Tetragonal CaZrNi6B from first principles

This crystal was modelled from CaZrPt6B (P4mm; itself made from Er2Pd6B by substitution) by replacing Pt by Ni.

We optimised the atoms and lattice with plane-wave PBEsol in VASP, keeping the symmetry. For comparison we relaxed it with the machine-learned potential PET-OMat-S.

Computing times, on virtual CPUs of a shared server
Method | k-points | One run
PBEsol (VASP) | 7×7×3 | 1.8 min on 1 CPU
LAK (VASP) | 7×7×3 | 9.6 min on 1 CPU
PET-OMat-S | n/a | under 1 s on 1 CPU
One run is the wall time to compute the 9-atom cell from scratch, at fixed geometry with those k-points, plus any analysis of its bands, orbitals and charges, which differs between methods.

The density of states is a broadened average over interpolated bands, and can be 20% or more from the value at the Fermi level itself. The properties listed below are for a state with no moment on Ni.

Property | PBEsol | PET-OMat-S
Formation energy (eV/atom) | −0.320 | −0.308
Volume per atom (Å³) | 12.43 | 12.87
Bulk modulus (GPa) | n/a | 147
Density of states at E_F (states/eV per atom) | 0.41 | n/a

It has no band gap in PBEsol, and the states at the Fermi level are mainly Ni d.

At 0 K, PET-OMat-S finds it unstable, with imaginary vibration in a supercell of 36 atoms (down to 38i cm⁻¹).

data_CaZrNi6B
_symmetry_space_group_name_H-M 'P4mm'
_symmetry_Int_Tables_number 99
_cell_length_a 3.729
_cell_length_b 3.729
_cell_length_c 8.042
_cell_angle_alpha 90
_cell_angle_beta 90
_cell_angle_gamma 90
loop_
_atom_site_label
_atom_site_fract_x
_atom_site_fract_y
_atom_site_fract_z
B1 0.5 0.5 0.0604
Ca1 0 0 0.2313
Zr1 0 0 0.726
Ni1 0.5 0.5 0.3067
Ni2 0.5 0.5 0.7385
Ni3 0 0.5 0.96
Ni4 0 0.5 0.5086